Relaxed structures: Co2NiSi6

In Co2NiSi6, every Si atom was replaced by Al, Ge or Sn. Each began in the structure of Co2NiSi6, and the atoms and the lattice relaxed within its symmetry.

Co2NiGe6 (P-3m1), held on the lattice of Co2NiSi6, relaxed in PBE (VASP):
{"group": "P-3m1", "cell": {"a": 3.791, "c": 9.351}, "sites": [["Co", "2d", "1/3", "2/3", 0.3321], ["Ge", "2c", 0, 0, 0.2531], ["Ge", "2d", "1/3", "2/3", 0.0864], ["Ge", "2d", "1/3", "2/3", 0.5812], ["Ni", "1a", 0, 0, 0]]}
